Relaxed structures: VMo2CrN4

One point defect at a time was put into VMo2CrN4: N vacancy (next to 3 Cr and 3 Mo); V vacancy; V-on-Mo antisite (site 1 of 2). The perfect cell has 32 atoms. Its lattice was held, and the atoms relaxed.

VMo2CrN4 (P3m1), relaxed in PBEsol:
{"group": "P3m1", "cell": {"a": 2.772, "c": 10.803}, "sites": [["Cr", "1a", 0, 0, 0.9946], ["Mo", "1a", 0, 0, 0.241], ["Mo", "1a", 0, 0, 0.5069], ["N", "1b", "1/3", "2/3", 0.1127], ["N", "1b", "1/3", "2/3", 0.3681], ["N", "1c", "2/3", "1/3", 0.6399], ["N", "1c", "2/3", "1/3", 0.8774], ["V", "1a", 0, 0, 0.7595]]}

A neutral V vacancy in VMo2CrN4 (P3m1), 32-atom cell, spin-polarized, relaxed in PBEsol:
{"group": "P3m1", "cell": {"a": 5.545, "c": 10.803}, "sites": [["Cr", "1b", "1/3", "2/3", 0.976], ["Cr", "3d", 0.3524, 0.1762, 0.9927], ["Mo", "1b", "1/3", "2/3", 0.2398], ["Mo", "1b", "1/3", "2/3", 0.5194], ["Mo", "3d", 0.3324, 0.1662, 0.5074], ["Mo", "3d", 0.3347, 0.1673, 0.2412], ["N", "1a", 0, 0, 0.115], ["N", "1a", 0, 0, 0.3679], ["N", "1c", "2/3", "1/3", 0.6412], ["N", "1c", "2/3", "1/3", 0.8706], ["N", "3d", 0.0004, 0.5002, 0.3666], ["N", "3d", 0.1598, 0.3196, 0.8861], ["N", "3d", 0.1636, 0.3271, 0.6368], ["N", "3d", 0.5006, 0.0011, 0.1145], ["V", "3d", 0.3246, 0.1623, 0.7581]]}

A neutral V vacancy in VMo2CrN4 (P3m1), 32-atom cell, spin-polarized, relaxed in r2SCAN (doubtful):
{"group": "P3m1", "cell": {"a": 5.58, "c": 10.861}, "sites": [["Cr", "1b", "1/3", "2/3", 0.9619], ["Cr", "3d", 0.3326, 0.1663, 0.9912], ["Mo", "1b", "1/3", "2/3", 0.2417], ["Mo", "1b", "1/3", "2/3", 0.5219], ["Mo", "3d", 0.3348, 0.1674, 0.2428], ["Mo", "3d", 0.3382, 0.1691, 0.5077], ["N", "1a", 0, 0, 0.1187], ["N", "1a", 0, 0, 0.368], ["N", "1c", "2/3", "1/3", 0.6439], ["N", "1c", "2/3", "1/3", 0.8782], ["N", "3d", 0.0002, 0.5001, 0.119], ["N", "3d", 0.0006, 0.5003, 0.3661], ["N", "3d", 0.1579, 0.3158, 0.8837], ["N", "3d", 0.1632, 0.3263, 0.6356], ["V", "3d", 0.3237, 0.1619, 0.756]]}

A neutral V-on-Mo antisite (site 1 of 2) in VMo2CrN4 (P3m1), 32-atom cell, spin-polarized, relaxed in PBEsol (doubtful: the cells may differ in a second way, such as a distortion that only some of them made, so their differences needn't come from the stated change):
{"group": "P3m1", "cell": {"a": 5.545, "c": 10.803}, "sites": [["Cr", "1a", 0, 0, 0.9965], ["Cr", "3d", 0.0184, 0.5092, 0.9954], ["Mo", "1a", 0, 0, 0.5033], ["Mo", "3d", 0.0018, 0.5009, 0.5058], ["Mo", "3d", 0.5003, 0.0005, 0.2414], ["N", "1b", "1/3", "2/3", 0.6393], ["N", "1b", "1/3", "2/3", 0.8756], ["N", "1c", "2/3", "1/3", 0.1121], ["N", "1c", "2/3", "1/3", 0.3677], ["N", "3d", 0.1641, 0.3281, 0.366], ["N", "3d", 0.1641, 0.3283, 0.1162], ["N", "3d", 0.3332, 0.1666, 0.6393], ["N", "3d", 0.3334, 0.1667, 0.8788], ["V", "1a", 0, 0, 0.2412], ["V", "1a", 0, 0, 0.7587], ["V", "3d", 0.501, 0.0019, 0.7589]]}

A neutral V-on-Mo antisite (site 1 of 2) in VMo2CrN4 (P3m1), 32-atom cell, spin-polarized, relaxed in r2SCAN (doubtful):
{"group": "P3m1", "cell": {"a": 5.58, "c": 10.861}, "sites": [["Cr", "1a", 0, 0, 0.996], ["Cr", "3d", 0.0006, 0.5003, 0.993], ["Mo", "1a", 0, 0, 0.5039], ["Mo", "3d", 0.0019, 0.5009, 0.506], ["Mo", "3d", 0.5002, 0.0004, 0.2422], ["N", "1b", "1/3", "2/3", 0.6401], ["N", "1b", "1/3", "2/3", 0.8792], ["N", "1c", "2/3", "1/3", 0.116], ["N", "1c", "2/3", "1/3", 0.3671], ["N", "3d", 0.1639, 0.3279, 0.3652], ["N", "3d", 0.1645, 0.3289, 0.1178], ["N", "3d", 0.3329, 0.1665, 0.8785], ["N", "3d", 0.3334, 0.1667, 0.6395], ["V", "1a", 0, 0, 0.2427], ["V", "1a", 0, 0, 0.7571], ["V", "3d", 0.5003, 0.0007, 0.7572]]}
